Relaxed structures: Bi2Te3

In Bi2Te3, every Bi atom was replaced by Sc, Ga, In or Sb. Each began in the structure of Bi2Te3, and the atoms and the lattice relaxed within its symmetry.

Bi2Te3 (Fmm2), unstable to distortion according to a learned potential, relaxed in r2SCAN+D3(BJ) (VASP):
{"group": "Fmm2", "cell": {"a": 4.393, "b": 21.708, "c": 7.522}, "sites": [["Bi", "8c", 0, 0.0962, 0.9991], ["Te", "4a", 0, 0, 0.6656], ["Te", "8c", 0, 0.1754, 0.3347]]}

Bi2Te3 (Fmm2), unstable to distortion according to a learned potential, relaxed in rev-vdW-DF2 (VASP):
{"group": "Fmm2", "cell": {"a": 4.42, "b": 21.528, "c": 7.531}, "sites": [["Bi", "8c", 0, 0.0973, 0.9989], ["Te", "4a", 0, 0, 0.6648], ["Te", "8c", 0, 0.1785, 0.3354]]}

Sc2Te3 (Fmm2), unstable to distortion according to a learned potential, relaxed in rev-vdW-DF2 (VASP):
{"group": "Fmm2", "cell": {"a": 4.126, "b": 20.458, "c": 7.12}, "sites": [["Sc", "8c", 0, 0.0925, 0.0001], ["Te", "4a", 0, 0, 0.666], ["Te", "8c", 0, 0.1675, 0.3335]]}

Ga2Te3 (Fmm2), unstable to distortion according to a learned potential, relaxed in r2SCAN+D3(BJ) (VASP):
{"group": "Fmm2", "cell": {"a": 3.875, "b": 20.718, "c": 7.08}, "sites": [["Ga", "8c", 0, 0.0998, 0.0263], ["Te", "4a", 0, 0, 0.5855], ["Te", "8c", 0, 0.1673, 0.3476]]}

Ga2Te3 (Fmm2), unstable to distortion according to a learned potential, relaxed in rev-vdW-DF2 (VASP):
{"group": "Fmm2", "cell": {"a": 3.942, "b": 20.262, "c": 7.097}, "sites": [["Ga", "8c", 0, 0.102, 0.0253], ["Te", "4a", 0, 0, 0.5854], ["Te", "8c", 0, 0.1731, 0.3486]]}

In2Te3 (Fmm2), unstable to distortion according to a learned potential, relaxed in r2SCAN+D3(BJ) (VASP):
{"group": "Fmm2", "cell": {"a": 4.256, "b": 20.679, "c": 7.298}, "sites": [["In", "8c", 0, 0.0962, 0.001], ["Te", "4a", 0, 0, 0.3336], ["Te", "8c", 0, 0.1689, 0.6656]]}

In2Te3 (Fmm2), unstable to distortion according to a learned potential, relaxed in rev-vdW-DF2 (VASP):
{"group": "Fmm2", "cell": {"a": 4.31, "b": 20.035, "c": 7.338}, "sites": [["In", "8c", 0, 0.0993, 0.9989], ["Te", "4a", 0, 0, 0.6641], ["Te", "8c", 0, 0.1768, 0.3357]]}

Sb2Te3 (Fmm2), relaxed in rev-vdW-DF2 (VASP):
{"group": "Fmm2", "cell": {"a": 4.303, "b": 21.284, "c": 7.332}, "sites": [["Sb", "8c", 0, 0.0964, 0.0012], ["Te", "4a", 0, 0, 0.3352], ["Te", "8c", 0, 0.1782, 0.6646]]}
